Relaxed structures: W2Mo3

Films of W2Mo3 with (100) faces were cut to different thicknesses. Each has the bulk's composition, and bare surfaces. Indices refer to the conventional cell of the ordered crystal (C2/m). On the cubic axes of the simpler crystal in which Mo and W aren't told apart, (100) is of the type {211}. The in-plane lattice was held at the bulk's, and all atoms relaxed.

W2Mo3 (C2/m), relaxed in PBEsol (VASP):
{"group": "C2/m", "cell": {"a": 12.965, "b": 4.442, "c": 2.718, "beta": 98.0}, "sites": [["Mo", "2b", 0, 0.5, 0], ["Mo", "4i", 0.2001, 0.5, 0.8017], ["W", "4i", 0.1002, 0, 0.3996]]}

The (100) surface of W2Mo3 (C2/m), 6.4 Å film, relaxed in PBEsol (VASP):
5
Lattice="4.4422 0 0 0 2.7176 0 0 0 18.1304" pbc="T T F"
Mo 0 2.642 6.646
W 2.221 0.87 7.788
Mo 0 1.813 9.065
W 2.221 0.038 10.342
Mo 0 0.984 11.485

The (100) surface of W2Mo3 (C2/m), 12.8 Å film, relaxed in PBEsol (VASP):
10
Lattice="4.4422 0 0 0 2.7176 0 0 0 24.5402" pbc="T T F"
Mo 0 2.656 6.673
W 2.221 0.891 7.764
Mo 0 1.853 9.056
W 2.221 0.02 10.333
Mo 0 0.926 11.648
Mo 2.221 1.796 12.892
W 0 2.702 14.208
Mo 2.221 0.869 15.484
W 0 1.831 16.776
Mo 2.221 0.066 17.867

The (100) surface of W2Mo3 (C2/m), 19.2 Å film, relaxed in PBEsol (VASP):
15
Lattice="4.4422 0 0 0 2.7176 0 0 0 30.9499" pbc="T T F"
Mo 0 2.626 6.671
W 2.221 0.874 7.759
Mo 0 1.829 9.047
W 2.221 0.006 10.33
Mo 0 0.908 11.64
Mo 2.221 1.794 12.904
W 0 0.006 14.185
Mo 2.221 0.909 15.475
W 0 1.811 16.765
Mo 2.221 0.023 18.046
Mo 0 0.909 19.31
W 2.221 1.811 20.62
Mo 0 2.706 21.903
W 2.221 0.944 23.191
Mo 0 1.909 24.279
